Relaxed structures: SiS2

Biaxial strain was applied to SiS2 in the (001) plane. Positive strain is tensile. The atoms and the rest of the lattice relaxed, so that the only stress is the imposed one.

SiS2 (Ibam), relaxed in PBE+D3(BJ):
{"group": "Ibam", "cell": {"a": 5.407, "b": 9.564, "c": 5.527}, "sites": [["S", "8j", 0.2169, 0.1193, 0], ["Si", "4a", 0, 0, 0.25]]}

SiS2 (Ibam), +0.8% biaxial strain in the (001) plane, relaxed in PBE+D3(BJ):
{"group": "Ibam", "cell": {"a": 5.45, "b": 9.64, "c": 5.526}, "sites": [["S", "8j", 0.215, 0.1186, 0], ["Si", "4a", 0, 0, 0.25]]}

SiS2 (Ibam), +0.8% biaxial strain in the (001) plane, relaxed in r2SCAN+D4:
{"group": "Ibam", "cell": {"a": 5.582, "b": 9.733, "c": 5.521}, "sites": [["S", "8j", 0.2081, 0.1167, 0], ["Si", "4a", 0, 0, 0.25]]}

SiS2 (Ibam), +1.6% biaxial strain in the (001) plane, relaxed in PBE+D3(BJ):
{"group": "Ibam", "cell": {"a": 5.493, "b": 9.717, "c": 5.526}, "sites": [["S", "8j", 0.2131, 0.1179, 0], ["Si", "4a", 0, 0, 0.25]]}

SiS2 (Ibam), +1.6% biaxial strain in the (001) plane, relaxed in r2SCAN+D4:
{"group": "Ibam", "cell": {"a": 5.626, "b": 9.81, "c": 5.521}, "sites": [["S", "8j", 0.2063, 0.1159, 0], ["Si", "4a", 0, 0, 0.25]]}

SiS2 (Ibam), +2.4% biaxial strain in the (001) plane, relaxed in PBE+D3(BJ):
{"group": "Ibam", "cell": {"a": 5.537, "b": 9.793, "c": 5.526}, "sites": [["S", "8j", 0.2113, 0.1171, 0], ["Si", "4a", 0, 0, 0.25]]}

SiS2 (Ibam), +2.4% biaxial strain in the (001) plane, relaxed in r2SCAN+D4:
{"group": "Ibam", "cell": {"a": 5.671, "b": 9.888, "c": 5.52}, "sites": [["S", "8j", 0.2045, 0.1152, 0], ["Si", "4a", 0, 0, 0.25]]}

SiS2 (Ibam), +2.4% biaxial strain in the (001) plane, other dimensions held, relaxed in PBE+D3(BJ):
{"group": "Ibam", "cell": {"a": 5.537, "b": 9.793, "c": 5.527}, "sites": [["S", "8j", 0.2112, 0.1171, 0], ["Si", "4a", 0, 0, 0.25]]}

SiS2 (Ibam), +2.4% biaxial strain in the (001) plane, other dimensions held, relaxed in r2SCAN+D4:
{"group": "Ibam", "cell": {"a": 5.671, "b": 9.888, "c": 5.522}, "sites": [["S", "8j", 0.2044, 0.1152, 0], ["Si", "4a", 0, 0, 0.25]]}
